Tetragonal PtAuZn from first principles

The starting structure is a calculated one from the Alexandria database (agm003158967).

How was it computed?
We optimised the atoms and lattice with plane-wave r2SCAN in our DFT code, keeping the symmetry. For comparison we relaxed it with the hybrid HSE06 (our DFT code).

Computing times, on virtual CPUs of a shared AMD EPYC server
Method | k-points | One run
r2SCAN (our DFT code) | 13×13×13 | 47 s on 1 CPU
r2SCAN-L (VASP) | 13×13×13 | not given
SCAN (VASP) | 13×13×13 | not given
HISS (our DFT code) | 11×11×11 | 50 s on 6 CPUs
HSE06 (our DFT code) | 11×11×11 | 48 s on 6 CPUs
RPA@r2SCAN (VASP) | n/a | not given
One run is the wall time to compute the 3-atom cell from scratch, at fixed geometry with those k-points, plus any analysis of its bands, orbitals and charges, which differs between methods. The RPA's time for a cell covers about twenty starts of its program, on the primitive cell and several k-meshes, which count as one run.

The plasma energy is the unscreened one, from the bands' slopes on the Fermi surface, which was sampled on a fine grid of its own, and not on the k-mesh. It is not the plasmon's energy, which is shifted by transitions between bands. Among metals that have been measured, Drude fits to optical data mostly come within 10% of such values for simple and noble metals. They are up to about 40% lower for transition metals and their compounds, and lower still for strongly correlated ones. The mean over directions is a root mean square. Spin-orbit coupling can matter with Au and Pt: in tests on metals with 5d elements, it lowered the plasma energy by 5% typically and 17% at most. The resistivity is only the part that phonons cause in a perfect, ordered crystal, by the Boltzmann equation with harmonic phonons and no thermal expansion. In tests, half of 74 compounds measured 1.1 to 2 times r2SCAN's value, or 1.2 to 2.1 times PBEsol's, in part from their defects. A quarter measured more, carbides often several times as much, and a few about a third less than was computed. Spin-orbit coupling is left out, and can matter with Au or Pt: in tests with Ta, W, Re, Ir and Pt, leaving it out put the resistivity 4 to 36% low. The mean over directions is the inverse of the mean conductivity, and is near a polycrystal's value. HSE06 tends to make a metal's bands too wide and its moments too large, so a GGA is often nearer to measurement.

Where are the atoms?
The crystal is tetragonal (I4mm). Its primitive cell in extended XYZ format, in Å:
3
Lattice="0 -2.8829 0 -2.8829 0 0 1.4414 -1.4414 -5.535" pbc="T T T"
Zn 0 -2.883 -3.908
Pt -1.441 -1.441 -5.534
Au -1.441 -1.441 -2.074

What does the calculation predict?
Property | r2SCAN | HSE06
Formation energy (eV/atom) | −0.317 | −0.369
Volume per atom (Å³) | 15.33 | 15.45
Resistivity from phonons at 300 K (mean over directions), in μΩ cm | 5.24 | n/a
Drude plasma energy (mean over directions), in eV | 7.28 | n/a

It has no band gap in r2SCAN. It has none in HISS or HSE06 either.

What is known of its stability?
At 0 K, r2SCAN finds no imaginary vibration in a supercell of 375 atoms. The RPA's numerical error is about 5 meV per atom in a crystal with a clear gap and 15 in one without, or at times three times that, so it doesn't resolve smaller differences. In RPA@r2SCAN (VASP), at the r2SCAN geometry, this crystal's formation energy from the elements is −0.325 eV/atom.